Relaxed structures: FeF3

In FeF3, one Fe atom in 8 was replaced by Mg, Ru or Pb. All runs used one cell of 32 atoms, in which the atoms and the lattice relaxed.

Mg substituting for Fe in FeF3 (I41/amd), 1 in 8, spin-polarized, relaxed in r2SCAN:
{"group": "P2/m", "cell": {"a": 7.275, "b": 7.28, "c": 10.322, "beta": 90.48}, "sites": [["F", "2m", 0.2528, 0, 0.8104], ["F", "2m", 0.2619, 0, 0.4417], ["F", "2n", 0.2514, 0.5, 0.6903], ["F", "2n", 0.2514, 0.5, 0.0643], ["F", "4o", 0.0662, 0.1888, 0.6286], ["F", "4o", 0.0668, 0.3144, 0.8764], ["F", "4o", 0.4328, 0.3137, 0.8746], ["F", "4o", 0.4378, 0.1855, 0.626], ["Fe", "1b", 0, 0.5, 0], ["Fe", "1e", 0.5, 0.5, 0], ["Fe", "1g", 0.5, 0, 0.5], ["Fe", "4o", 0.2474, 0.249, 0.748], ["Mg", "1c", 0, 0, 0.5]]}

Mg substituting for Fe in FeF3 (I41/amd), 1 in 8, spin-polarized, relaxed in PBEsol:
{"group": "P2/m", "cell": {"a": 7.269, "b": 7.274, "c": 10.306, "beta": 90.37}, "sites": [["F", "2m", 0.253, 0, 0.8116], ["F", "2m", 0.2617, 0, 0.441], ["F", "2n", 0.2513, 0.5, 0.0655], ["F", "2n", 0.252, 0.5, 0.6904], ["F", "4o", 0.0663, 0.1897, 0.6299], ["F", "4o", 0.0672, 0.3142, 0.8773], ["F", "4o", 0.4333, 0.313, 0.8751], ["F", "4o", 0.4378, 0.1863, 0.6263], ["Fe", "1b", 0, 0.5, 0], ["Fe", "1e", 0.5, 0.5, 0], ["Fe", "1g", 0.5, 0, 0.5], ["Fe", "4o", 0.2485, 0.2492, 0.7485], ["Mg", "1c", 0, 0, 0.5]]}

Mg substituting for Fe in FeF3 (I41/amd), 1 in 8, spin-polarized, relaxed in r2SCAN+rVV10:
{"group": "P2/m", "cell": {"a": 7.248, "b": 7.257, "c": 10.285, "beta": 90.5}, "sites": [["F", "2m", 0.253, 0, 0.8111], ["F", "2m", 0.2619, 0, 0.4412], ["F", "2n", 0.2514, 0.5, 0.065], ["F", "2n", 0.2515, 0.5, 0.6895], ["F", "4o", 0.0653, 0.189, 0.6283], ["F", "4o", 0.0662, 0.3139, 0.8764], ["F", "4o", 0.4333, 0.3133, 0.8746], ["F", "4o", 0.4385, 0.1859, 0.6259], ["Fe", "1b", 0, 0.5, 0], ["Fe", "1e", 0.5, 0.5, 0], ["Fe", "1g", 0.5, 0, 0.5], ["Fe", "4o", 0.2472, 0.249, 0.7479], ["Mg", "1c", 0, 0, 0.5]]}

Ru substituting for Fe in FeF3 (I41/amd), 1 in 8, spin-polarized, relaxed in r2SCAN:
{"group": "P2/m", "cell": {"a": 7.342, "b": 7.325, "c": 10.355, "beta": 90.01}, "sites": [["F", "2m", 0.2436, 0, 0.4327], ["F", "2m", 0.254, 0, 0.8117], ["F", "2n", 0.2497, 0.5, 0.0617], ["F", "2n", 0.2518, 0.5, 0.6887], ["F", "4o", 0.0651, 0.3154, 0.8752], ["F", "4o", 0.0712, 0.1848, 0.6247], ["F", "4o", 0.4344, 0.3156, 0.8756], ["F", "4o", 0.4416, 0.1902, 0.6271], ["Fe", "1b", 0, 0.5, 0], ["Fe", "1c", 0, 0, 0.5], ["Fe", "1e", 0.5, 0.5, 0], ["Fe", "4o", 0.2497, 0.2505, 0.7512], ["Ru", "1g", 0.5, 0, 0.5]]}

Ru substituting for Fe in FeF3 (I41/amd), 1 in 8, spin-polarized, relaxed in PBEsol:
{"group": "P2/m", "cell": {"a": 7.341, "b": 7.314, "c": 10.336, "beta": 90.33}, "sites": [["F", "2m", 0.2492, 0, 0.4331], ["F", "2m", 0.2553, 0, 0.8113], ["F", "2n", 0.2503, 0.5, 0.0621], ["F", "2n", 0.2504, 0.5, 0.6876], ["F", "4o", 0.0629, 0.3146, 0.8754], ["F", "4o", 0.0703, 0.1849, 0.6238], ["F", "4o", 0.4354, 0.3153, 0.8746], ["F", "4o", 0.4425, 0.1891, 0.6235], ["Fe", "1b", 0, 0.5, 0], ["Fe", "1c", 0, 0, 0.5], ["Fe", "1e", 0.5, 0.5, 0], ["Fe", "4o", 0.2475, 0.2512, 0.7525], ["Ru", "1g", 0.5, 0, 0.5]]}

Ru substituting for Fe in FeF3 (I41/amd), 1 in 8, spin-polarized, relaxed in r2SCAN+rVV10:
{"group": "P2/m", "cell": {"a": 7.315, "b": 7.302, "c": 10.323, "beta": 90.04}, "sites": [["F", "2m", 0.2437, 0, 0.0684], ["F", "2m", 0.2542, 0, 0.6879], ["F", "2n", 0.2496, 0.5, 0.4377], ["F", "2n", 0.2521, 0.5, 0.8119], ["F", "4o", 0.0646, 0.3148, 0.6248], ["F", "4o", 0.0712, 0.1853, 0.8756], ["F", "4o", 0.4351, 0.3151, 0.6243], ["F", "4o", 0.443, 0.191, 0.8727], ["Fe", "1a", 0, 0, 0], ["Fe", "1f", 0, 0.5, 0.5], ["Fe", "1h", 0.5, 0.5, 0.5], ["Fe", "4o", 0.25, 0.2505, 0.7489], ["Ru", "1d", 0.5, 0, 0]]}

Ru substituting for Fe in FeF3 (I41/amd), 1 in 8, spin-polarized, relaxed in HSE06:
{"group": "P2/m", "cell": {"a": 7.354, "b": 7.338, "c": 10.37, "beta": 90.02}, "sites": [["F", "2m", 0.2432, 0, 0.4338], ["F", "2m", 0.2524, 0, 0.8106], ["F", "2n", 0.2497, 0.5, 0.0609], ["F", "2n", 0.2501, 0.5, 0.6896], ["F", "4o", 0.0656, 0.3155, 0.8752], ["F", "4o", 0.0702, 0.1846, 0.6245], ["F", "4o", 0.4337, 0.3158, 0.8757], ["F", "4o", 0.4403, 0.1901, 0.6275], ["Fe", "1b", 0, 0.5, 0], ["Fe", "1c", 0, 0, 0.5], ["Fe", "1e", 0.5, 0.5, 0], ["Fe", "4o", 0.2498, 0.2504, 0.7508], ["Ru", "1g", 0.5, 0, 0.5]]}

Ru substituting for Fe in FeF3 (I41/amd), 1 in 8, spin-polarized, relaxed in HSE12s:
{"group": "P2/m", "cell": {"a": 7.329, "b": 7.308, "c": 10.33, "beta": 90.09}, "sites": [["F", "2m", 0.2435, 0, 0.4349], ["F", "2m", 0.2519, 0, 0.8098], ["F", "2n", 0.2487, 0.5, 0.6907], ["F", "2n", 0.2499, 0.5, 0.0599], ["F", "4o", 0.0657, 0.3158, 0.8753], ["F", "4o", 0.0698, 0.184, 0.6245], ["F", "4o", 0.4331, 0.3162, 0.8757], ["F", "4o", 0.4381, 0.1904, 0.6275], ["Fe", "1b", 0, 0.5, 0], ["Fe", "1c", 0, 0, 0.5], ["Fe", "1e", 0.5, 0.5, 0], ["Fe", "4o", 0.2494, 0.2504, 0.7508], ["Ru", "1g", 0.5, 0, 0.5]]}

Pb substituting for Fe in FeF3 (I41/amd), 1 in 8, spin-polarized, relaxed in r2SCAN (doubtful: two programs disagree under PBEsol):
{"group": "P2/m", "cell": {"a": 7.516, "b": 7.36, "c": 10.567, "beta": 91.76}, "sites": [["F", "2m", 0.2231, 0, 0.419], ["F", "2m", 0.2412, 0, 0.8154], ["F", "2n", 0.2312, 0.5, 0.699], ["F", "2n", 0.2514, 0.5, 0.0577], ["F", "4o", 0.0599, 0.3156, 0.8773], ["F", "4o", 0.0784, 0.183, 0.6215], ["F", "4o", 0.4253, 0.3158, 0.8813], ["F", "4o", 0.4285, 0.2043, 0.6446], ["Fe", "1b", 0, 0.5, 0], ["Fe", "1c", 0, 0, 0.5], ["Fe", "1e", 0.5, 0.5, 0], ["Fe", "4o", 0.2404, 0.2513, 0.7583], ["Pb", "1g", 0.5, 0, 0.5]]}

Pb substituting for Fe in FeF3 (I41/amd), 1 in 8, spin-polarized, relaxed in PBEsol (doubtful: two programs disagree under PBEsol):
{"group": "P2/m", "cell": {"a": 7.534, "b": 7.35, "c": 10.552, "beta": 92.0}, "sites": [["F", "2m", 0.2197, 0, 0.4203], ["F", "2m", 0.2383, 0, 0.8186], ["F", "2n", 0.229, 0.5, 0.6993], ["F", "2n", 0.2513, 0.5, 0.0586], ["F", "4o", 0.0595, 0.3151, 0.8773], ["F", "4o", 0.0769, 0.1835, 0.6224], ["F", "4o", 0.4243, 0.3156, 0.8822], ["F", "4o", 0.4249, 0.2048, 0.6472], ["Fe", "1b", 0, 0.5, 0], ["Fe", "1c", 0, 0, 0.5], ["Fe", "1e", 0.5, 0.5, 0], ["Fe", "4o", 0.2389, 0.2511, 0.7592], ["Pb", "1g", 0.5, 0, 0.5]]}

Pb substituting for Fe in FeF3 (I41/amd), 1 in 8, spin-polarized, relaxed in r2SCAN+rVV10:
{"group": "P2/m", "cell": {"a": 7.481, "b": 7.339, "c": 10.538, "beta": 91.68}, "sites": [["F", "2m", 0.2232, 0, 0.4177], ["F", "2m", 0.2413, 0, 0.8157], ["F", "2n", 0.2316, 0.5, 0.6985], ["F", "2n", 0.2513, 0.5, 0.0582], ["F", "4o", 0.0594, 0.3151, 0.8772], ["F", "4o", 0.0792, 0.1834, 0.621], ["F", "4o", 0.426, 0.3152, 0.8814], ["F", "4o", 0.4305, 0.2048, 0.6448], ["Fe", "1b", 0, 0.5, 0], ["Fe", "1c", 0, 0, 0.5], ["Fe", "1e", 0.5, 0.5, 0], ["Fe", "4o", 0.2408, 0.2513, 0.7583], ["Pb", "1g", 0.5, 0, 0.5]]}

Pb substituting for Fe in FeF3 (I41/amd), 1 in 8, spin-polarized, relaxed in HSE06:
{"group": "P2/m", "cell": {"a": 7.537, "b": 7.373, "c": 10.577, "beta": 91.77}, "sites": [["F", "2m", 0.2245, 0, 0.4216], ["F", "2m", 0.242, 0, 0.814], ["F", "2n", 0.2312, 0.5, 0.6997], ["F", "2n", 0.2513, 0.5, 0.0567], ["F", "4o", 0.0602, 0.3157, 0.8773], ["F", "4o", 0.0769, 0.1829, 0.622], ["F", "4o", 0.4252, 0.316, 0.881], ["F", "4o", 0.4273, 0.2039, 0.643], ["Fe", "1b", 0, 0.5, 0], ["Fe", "1c", 0, 0, 0.5], ["Fe", "1e", 0.5, 0.5, 0], ["Fe", "4o", 0.2403, 0.2514, 0.758], ["Pb", "1g", 0.5, 0, 0.5]]}

Pb substituting for Fe in FeF3 (I41/amd), 1 in 8, spin-polarized, relaxed in HSE12s:
{"group": "P2/m", "cell": {"a": 7.507, "b": 7.339, "c": 10.531, "beta": 91.8}, "sites": [["F", "2m", 0.225, 0, 0.423], ["F", "2m", 0.2419, 0, 0.8133], ["F", "2n", 0.2311, 0.5, 0.7006], ["F", "2n", 0.2514, 0.5, 0.0557], ["F", "4o", 0.0604, 0.316, 0.8774], ["F", "4o", 0.0765, 0.1826, 0.6222], ["F", "4o", 0.4248, 0.3163, 0.881], ["F", "4o", 0.4262, 0.2032, 0.6426], ["Fe", "1b", 0, 0.5, 0], ["Fe", "1c", 0, 0, 0.5], ["Fe", "1e", 0.5, 0.5, 0], ["Fe", "4o", 0.2402, 0.2513, 0.758], ["Pb", "1g", 0.5, 0, 0.5]]}
